Relaxed structures: In5As3Sb2

In In5As3Sb2, a fraction x of the In atoms was replaced by Al. Every composition used one cell of 10 atoms with 5 of these sites, and the atoms and the lattice relaxed.

In5As3Sb2 (Cm), relaxed in PBEsol (Quantum ESPRESSO):
{"group": "Cm", "cell": {"a": 14.657, "b": 4.439, "c": 10.836, "beta": 119.7}, "sites": [["As", "2a", 0.0985, 0.5, 0.3996], ["As", "2a", 0.305, 0.5, 0.2111], ["As", "2a", 0.3935, 0, 0.5872], ["In", "2a", 0.0006, 0, 0.2611], ["In", "2a", 0.0895, 0.5, 0.6373], ["In", "2a", 0.2134, 0, 0.0671], ["In", "2a", 0.2953, 0.5, 0.4493], ["In", "2a", 0.4018, 0, 0.8354], ["Sb", "2a", 0.0037, 0, 0.0035], ["Sb", "2a", 0.1988, 0, 0.7985]]}

AlIn4As3Sb2 (Cm), relaxed in PBEsol (Quantum ESPRESSO):
{"group": "Cm", "cell": {"a": 14.447, "b": 4.375, "c": 10.711, "beta": 119.73}, "sites": [["Al", "2a", 0.0006, 0, 0.2616], ["As", "2a", 0.0881, 0.5, 0.3822], ["As", "2a", 0.3158, 0.5, 0.2156], ["As", "2a", 0.3912, 0, 0.5895], ["In", "2a", 0.0862, 0.5, 0.6282], ["In", "2a", 0.2175, 0, 0.0699], ["In", "2a", 0.2917, 0.5, 0.4464], ["In", "2a", 0.4046, 0, 0.8431], ["Sb", "2a", 0.0077, 0, 0.0179], ["Sb", "2a", 0.1966, 0, 0.7955]]}

Al5As3Sb2 (Cm), relaxed in PBEsol (Quantum ESPRESSO):
{"group": "Cm", "cell": {"a": 13.73, "b": 4.16, "c": 10.162, "beta": 119.61}, "sites": [["Al", "2a", 0.0009, 0, 0.263], ["Al", "2a", 0.088, 0.5, 0.635], ["Al", "2a", 0.2149, 0, 0.0695], ["Al", "2a", 0.2955, 0.5, 0.4489], ["Al", "2a", 0.4016, 0, 0.8337], ["As", "2a", 0.0989, 0.5, 0.3995], ["As", "2a", 0.3059, 0.5, 0.2126], ["As", "2a", 0.3925, 0, 0.5857], ["Sb", "2a", 0.0039, 0, 0.0039], ["Sb", "2a", 0.198, 0, 0.7983]]}
